Relaxed structures: Zr3SnN

In Zr3SnN, one Sn atom in 6 was replaced by Al, Ti or Ge. All runs used one cell of 30 atoms, in which the atoms and the lattice relaxed.

Al substituting for Sn in Zr3SnN (Cmcm), 1 in 6, relaxed in r2SCAN:
{"group": "Amm2", "cell": {"a": 9.019, "b": 10.295, "c": 11.781}, "sites": [["Al", "2a", 0, 0, 0.0797], ["N", "4c", 0.2498, 0, 0.3334], ["N", "8f", 0.2496, 0.167, 0.833], ["Sn", "2b", 0.5, 0, 0.5863], ["Sn", "4d", 0, 0.1708, 0.5805], ["Sn", "4e", 0.5, 0.1663, 0.086], ["Zr", "2a", 0, 0, 0.3763], ["Zr", "2b", 0.5, 0, 0.2917], ["Zr", "4c", 0.2087, 0, 0.7108], ["Zr", "4c", 0.2876, 0, 0.9568], ["Zr", "4d", 0, 0.164, 0.877], ["Zr", "4e", 0.5, 0.1668, 0.792], ["Zr", "8f", 0.2066, 0.1637, 0.21], ["Zr", "8f", 0.2906, 0.1669, 0.4553]]}

Al substituting for Sn in Zr3SnN (Cmcm), 1 in 6, relaxed in PBEsol:
{"group": "Amm2", "cell": {"a": 8.977, "b": 10.166, "c": 11.69}, "sites": [["Al", "2a", 0, 0, 0.0804], ["N", "4c", 0.2497, 0, 0.3334], ["N", "8f", 0.2495, 0.1669, 0.8329], ["Sn", "2b", 0.5, 0, 0.5861], ["Sn", "4d", 0, 0.1708, 0.5806], ["Sn", "4e", 0.5, 0.1662, 0.0858], ["Zr", "2a", 0, 0, 0.3746], ["Zr", "2b", 0.5, 0, 0.2935], ["Zr", "4c", 0.2096, 0, 0.7109], ["Zr", "4c", 0.2866, 0, 0.9563], ["Zr", "4d", 0, 0.1641, 0.8753], ["Zr", "4e", 0.5, 0.1667, 0.7935], ["Zr", "8f", 0.2081, 0.1642, 0.2104], ["Zr", "8f", 0.2894, 0.1669, 0.4552]]}

Al substituting for Sn in Zr3SnN (Cmcm), 1 in 6, relaxed in HSE06:
{"group": "Amm2", "cell": {"a": 8.998, "b": 10.201, "c": 11.784}, "sites": [["Al", "2a", 0, 0, 0.0796], ["N", "4c", 0.2498, 0, 0.3335], ["N", "8f", 0.2496, 0.167, 0.8329], ["Sn", "2b", 0.5, 0, 0.5865], ["Sn", "4d", 0, 0.1714, 0.5804], ["Sn", "4e", 0.5, 0.1663, 0.0862], ["Zr", "2a", 0, 0, 0.3764], ["Zr", "2b", 0.5, 0, 0.2922], ["Zr", "4c", 0.2091, 0, 0.7112], ["Zr", "4c", 0.2872, 0, 0.9557], ["Zr", "4d", 0, 0.1639, 0.8764], ["Zr", "4e", 0.5, 0.1667, 0.7923], ["Zr", "8f", 0.2073, 0.1638, 0.211], ["Zr", "8f", 0.2899, 0.1669, 0.4547]]}

Ti substituting for Sn in Zr3SnN (Cmcm), 1 in 6, relaxed in r2SCAN:
{"group": "Amm2", "cell": {"a": 9.063, "b": 10.155, "c": 11.955}, "sites": [["N", "4c", 0.2504, 0, 0.3384], ["N", "8f", 0.2503, 0.1663, 0.8313], ["Sn", "2b", 0.5, 0, 0.5862], ["Sn", "4d", 0, 0.1803, 0.5795], ["Sn", "4e", 0.5, 0.1605, 0.0896], ["Ti", "2a", 0, 0, 0.071], ["Zr", "2a", 0, 0, 0.3786], ["Zr", "2b", 0.5, 0, 0.3017], ["Zr", "4c", 0.2091, 0, 0.7066], ["Zr", "4c", 0.2844, 0, 0.9529], ["Zr", "4d", 0, 0.1626, 0.8701], ["Zr", "4e", 0.5, 0.1672, 0.7915], ["Zr", "8f", 0.2061, 0.16, 0.2126], ["Zr", "8f", 0.2897, 0.1695, 0.4575]]}

Ti substituting for Sn in Zr3SnN (Cmcm), 1 in 6, relaxed in PBEsol:
{"group": "Amm2", "cell": {"a": 8.987, "b": 10.033, "c": 11.881}, "sites": [["N", "4c", 0.2496, 0, 0.3383], ["N", "8f", 0.2497, 0.1664, 0.831], ["Sn", "2b", 0.5, 0, 0.5866], ["Sn", "4d", 0, 0.1801, 0.579], ["Sn", "4e", 0.5, 0.161, 0.09], ["Ti", "2a", 0, 0, 0.0696], ["Zr", "2a", 0, 0, 0.3781], ["Zr", "2b", 0.5, 0, 0.3026], ["Zr", "4c", 0.2093, 0, 0.707], ["Zr", "4c", 0.2835, 0, 0.953], ["Zr", "4d", 0, 0.1634, 0.8688], ["Zr", "4e", 0.5, 0.1671, 0.7935], ["Zr", "8f", 0.2063, 0.1605, 0.2129], ["Zr", "8f", 0.2894, 0.1698, 0.4571]]}

Ti substituting for Sn in Zr3SnN (Cmcm), 1 in 6, relaxed in HSE06:
{"group": "Amm2", "cell": {"a": 9.046, "b": 10.086, "c": 11.93}, "sites": [["N", "4c", 0.2508, 0, 0.3382], ["N", "8f", 0.2505, 0.1661, 0.8312], ["Sn", "2b", 0.5, 0, 0.5862], ["Sn", "4d", 0, 0.1805, 0.5796], ["Sn", "4e", 0.5, 0.1602, 0.0896], ["Ti", "2a", 0, 0, 0.0724], ["Zr", "2a", 0, 0, 0.3777], ["Zr", "2b", 0.5, 0, 0.3025], ["Zr", "4c", 0.2104, 0, 0.7072], ["Zr", "4c", 0.2839, 0, 0.9525], ["Zr", "4d", 0, 0.1613, 0.8701], ["Zr", "4e", 0.5, 0.1671, 0.7919], ["Zr", "8f", 0.2074, 0.1598, 0.2127], ["Zr", "8f", 0.2885, 0.1695, 0.4568]]}

Ge substituting for Sn in Zr3SnN (Cmcm), 1 in 6, relaxed in r2SCAN:
{"group": "Amm2", "cell": {"a": 8.914, "b": 10.458, "c": 11.657}, "sites": [["Ge", "2a", 0, 0, 0.0785], ["N", "4c", 0.2486, 0, 0.3313], ["N", "8f", 0.2488, 0.1673, 0.8336], ["Sn", "2b", 0.5, 0, 0.5866], ["Sn", "4d", 0, 0.1638, 0.5806], ["Sn", "4e", 0.5, 0.1682, 0.0853], ["Zr", "2a", 0, 0, 0.3772], ["Zr", "2b", 0.5, 0, 0.2869], ["Zr", "4c", 0.2077, 0, 0.7128], ["Zr", "4c", 0.2876, 0, 0.9604], ["Zr", "4d", 0, 0.1642, 0.8834], ["Zr", "4e", 0.5, 0.1668, 0.7911], ["Zr", "8f", 0.2004, 0.164, 0.2074], ["Zr", "8f", 0.2931, 0.1661, 0.4543]]}

Ge substituting for Sn in Zr3SnN (Cmcm), 1 in 6, relaxed in PBEsol:
{"group": "Amm2", "cell": {"a": 8.878, "b": 10.323, "c": 11.558}, "sites": [["Ge", "2a", 0, 0, 0.0794], ["N", "4c", 0.2489, 0, 0.3312], ["N", "8f", 0.2487, 0.1673, 0.8336], ["Sn", "2b", 0.5, 0, 0.586], ["Sn", "4d", 0, 0.1635, 0.5811], ["Sn", "4e", 0.5, 0.168, 0.0847], ["Zr", "2a", 0, 0, 0.3751], ["Zr", "2b", 0.5, 0, 0.2887], ["Zr", "4c", 0.2094, 0, 0.7129], ["Zr", "4c", 0.2857, 0, 0.9598], ["Zr", "4d", 0, 0.1643, 0.8819], ["Zr", "4e", 0.5, 0.1668, 0.7927], ["Zr", "8f", 0.202, 0.1643, 0.2078], ["Zr", "8f", 0.2915, 0.166, 0.4541]]}

Ge substituting for Sn in Zr3SnN (Cmcm), 1 in 6, relaxed in HSE06:
{"group": "Amm2", "cell": {"a": 8.889, "b": 10.395, "c": 11.622}, "sites": [["Ge", "2a", 0, 0, 0.0783], ["N", "4c", 0.2486, 0, 0.3314], ["N", "8f", 0.2488, 0.1672, 0.8336], ["Sn", "2b", 0.5, 0, 0.5866], ["Sn", "4d", 0, 0.164, 0.5807], ["Sn", "4e", 0.5, 0.1681, 0.0852], ["Zr", "2a", 0, 0, 0.3771], ["Zr", "2b", 0.5, 0, 0.2873], ["Zr", "4c", 0.2083, 0, 0.7132], ["Zr", "4c", 0.287, 0, 0.9597], ["Zr", "4d", 0, 0.1643, 0.8828], ["Zr", "4e", 0.5, 0.1669, 0.7914], ["Zr", "8f", 0.2012, 0.1641, 0.208], ["Zr", "8f", 0.2924, 0.1661, 0.4539]]}
